Orthorhombic Rb2PbS2 from first principles

Rb2PbS2 was modelled from Rb2PbTe2 (Ibam) by replacing Te by S.

Method
We optimised the atoms and lattice with plane-wave HSE06 in VASP, keeping the symmetry. We then ran LAK (VASP) on the result. For comparison we relaxed it with r2SCAN (VASP) and the machine-learned potential PET-OMAD-S.

Computing times, on virtual CPUs of a shared Intel Xeon server
Method | k-points | One run
HSE06 (VASP) | 2×2×2 | 6 min on 8 CPUs
r2SCAN (VASP) | 4×4×4 | 4.5 min on 4 CPUs
LAK (VASP) | 4×4×4 | 11 min on 2 CPUs
HSE12 (VASP) | 2×2×2 | 4.9 min on 6 CPUs
PET-OMAD-S | n/a | under 1 s on 1 CPU
One run is the wall time to compute the 10-atom cell from scratch, at fixed geometry with those k-points, plus any analysis of its bands, orbitals and charges, which differs between methods. Semilocal runs correct the energies, forces and stresses of HSE06 (VASP) and HSE12 (VASP) for a coarse k-mesh, and a single run's time leaves them out.

A machine-learned potential finds that this structure, once disturbed, distorts and gains at least 44 meV per atom. Spin-orbit coupling is left out of the properties listed below, though the crystal holds Pb. The formation energy's elemental references include the S8 molecule. The HSE06 k-mesh is coarse, which can put its gap about 0.05 eV off.

Properties
Property | HSE06 | r2SCAN | PET-OMAD-S | LAK
Band gap (eV) | 2.15 | 1.84 | n/a | 1.88
Formation energy (eV/atom) | −0.859 | −0.996 | −0.840 | n/a
Volume per atom (Å³) | 36.83 | 36.38 | 35.38 | n/a
Harmonic-mean electron mass (m_e) | 1.007 | 1.061 | n/a | n/a
Harmonic-mean hole mass (m_e) | 2.46 | 2.93 | n/a | n/a

In HSE06 the gap is indirect; the conduction edge is mainly Pb p and S p. AK13 in the program VASP disagrees on the harmonic-mean electron mass, giving 2.037 m_e.

Stability
At 0 K, PET-OMAD-S finds it unstable, with imaginary vibration at the zone centre (down to 41i cm⁻¹).

Structure
The crystal is orthorhombic (Ibam). Its primitive cell in extended XYZ format, in Å:
10
Lattice="3.9435 -6.551 3.5637 -3.9435 6.551 3.5637 -3.9435 -6.551 -3.5637" pbc="T T T"
Rb -1.088 -4.633 3.564
Rb -2.856 -1.918 0
Rb -1.088 -8.469 0
Rb -2.856 1.918 3.564
S -1.737 -1.406 3.564
S -2.206 -5.145 0
S 2.206 -5.145 3.564
S -6.15 -1.406 0
Pb 0 0 5.346
Pb 0 0 1.782